Relaxed structures: Mg3Zn5O8

In Mg3Zn5O8, one Zn atom in 10 (site 2 of 4) was replaced by Al or Ga. All runs used one cell of 32 atoms, in which the atoms and the lattice relaxed.

Al substituting for Zn (site 2 of 4) in Mg3Zn5O8 (Cm), 1 in 10, relaxed in r2SCAN:
32
Lattice="0 -6.5061 0 5.1693 3.253 5.6248 -5.1681 -3.253 5.6236" pbc="T T T"
O -0.64 -4.879 0.934
O -0.64 -1.627 0.934
Zn 0.016 -3.253 1.881
Zn 0.015 0 1.873
Mg -2.611 -3.253 3.735
Zn 2.575 -3.253 3.75
Mg 2.561 0 3.735
Zn -2.6 -6.506 3.769
O -0.616 -6.506 3.777
O -0.637 -3.253 3.754
O -3.184 -8.139 4.69
O -3.184 -4.873 4.69
Zn 0.019 -4.86 4.672
O 1.997 -4.892 4.696
Zn 0.019 -1.647 4.672
O 1.997 -1.614 4.696
Mg -2.601 -8.139 6.563
Mg -2.601 -4.874 6.563
Mg 2.558 -4.877 6.57
Mg 2.558 -1.629 6.57
O -0.574 -4.732 6.654
O -0.574 -1.775 6.654
O -3.153 -6.506 7.477
O -3.172 -3.253 7.49
Al -0.003 -3.253 7.508
O 1.791 -3.253 7.484
Zn 0.008 0 7.5
O 1.973 0 7.487
O -0.586 -3.253 9.201
O -0.597 -6.506 9.364
Zn 0.003 -4.879 10.316
Zn 0.003 -1.627 10.316

Al substituting for Zn (site 2 of 4) in Mg3Zn5O8 (Cm), 1 in 10, relaxed in PBE:
32
Lattice="0 -6.5812 0 5.2436 3.2906 5.6914 -5.2426 -3.2906 5.6905" pbc="T T T"
O -0.659 -4.936 0.943
O -0.659 -1.645 0.943
Zn 0.016 -3.291 1.899
Zn 0.018 0 1.892
Zn -2.641 -6.581 3.82
O -0.63 -6.581 3.821
Mg -2.644 -3.291 3.779
O -0.649 -3.291 3.797
Zn 2.61 -3.291 3.792
Mg 2.601 0 3.776
O -3.228 -8.238 4.75
O -3.228 -4.924 4.75
Zn 0.023 -4.914 4.725
Zn 0.023 -1.667 4.725
O 2.025 -4.953 4.751
O 2.025 -1.628 4.751
Mg -2.634 -8.234 6.644
Mg -2.634 -4.929 6.644
Mg 2.592 -4.934 6.646
Mg 2.592 -1.648 6.646
O -0.585 -4.784 6.737
O -0.585 -1.797 6.737
O -3.201 -6.581 7.56
O -3.218 -3.291 7.579
Al -0.001 -3.291 7.598
O 1.812 -3.291 7.568
Zn 0.02 0 7.598
O 2.007 0 7.577
O -0.598 -3.291 9.306
O -0.611 -6.581 9.477
Zn 0.008 -4.937 10.44
Zn 0.008 -1.644 10.44

Ga substituting for Zn (site 2 of 4) in Mg3Zn5O8 (Cm), 1 in 10, relaxed in r2SCAN:
32
Lattice="0 -6.5214 0 5.1807 3.2607 5.6409 -5.181 -3.2607 5.6411" pbc="T T T"
O -0.631 -4.89 0.94
O -0.631 -1.631 0.94
Zn 0.009 -3.261 1.892
Zn 0.015 0 1.874
Mg -2.619 -3.261 3.748
Mg 2.545 0 3.75
Zn -2.592 -6.521 3.79
O -0.606 -6.521 3.773
O -0.643 -3.261 3.764
Zn 2.583 -3.261 3.762
O -3.193 -8.158 4.703
O -3.193 -4.885 4.703
Zn 0.016 -4.872 4.675
O 1.996 -4.9 4.711
Zn 0.016 -1.649 4.675
O 1.996 -1.622 4.711
Mg -2.626 -8.15 6.583
Mg -2.626 -4.893 6.583
Mg 2.578 -4.896 6.583
O -0.603 -4.809 6.631
O -0.603 -1.712 6.631
Mg 2.578 -1.625 6.583
O -3.179 -6.521 7.51
O -3.178 -3.261 7.512
Ga -0.01 -3.261 7.531
O 1.874 -3.261 7.512
Zn 0.017 0 7.529
O 1.987 0 7.509
O -0.617 -3.261 9.306
O -0.599 -6.521 9.395
Zn 0.004 -4.897 10.353
Zn 0.004 -1.624 10.353

Ga substituting for Zn (site 2 of 4) in Mg3Zn5O8 (Cm), 1 in 10, relaxed in PBE:
32
Lattice="0 -6.5987 0 5.2569 3.2994 5.7093 -5.2574 -3.2994 5.7097" pbc="T T T"
O -0.648 -4.948 0.95
O -0.648 -1.65 0.95
Zn 0.01 -3.299 1.912
Zn 0.018 0 1.894
Zn -2.633 -6.599 3.842
O -0.62 -6.599 3.818
Mg -2.653 -3.299 3.793
O -0.656 -3.299 3.808
Zn 2.619 -3.299 3.806
Mg 2.584 0 3.792
Zn 0.021 -4.929 4.729
Zn 0.021 -1.669 4.729
O -3.238 -8.259 4.764
O 2.025 -4.962 4.768
O -3.238 -4.938 4.764
O 2.025 -1.637 4.768
Mg -2.663 -8.248 6.666
Mg 2.614 -4.955 6.661
Mg -2.663 -4.95 6.666
O -0.616 -4.869 6.712
O -0.616 -1.73 6.712
Mg 2.614 -1.644 6.661
O -3.228 -6.599 7.597
O -3.225 -3.299 7.603
Ga -0.007 -3.299 7.623
O 1.903 -3.299 7.598
Zn 0.027 0 7.626
O 2.022 0 7.601
O -0.631 -3.299 9.421
O -0.612 -6.599 9.51
Zn 0.01 -4.957 10.481
Zn 0.01 -1.641 10.481
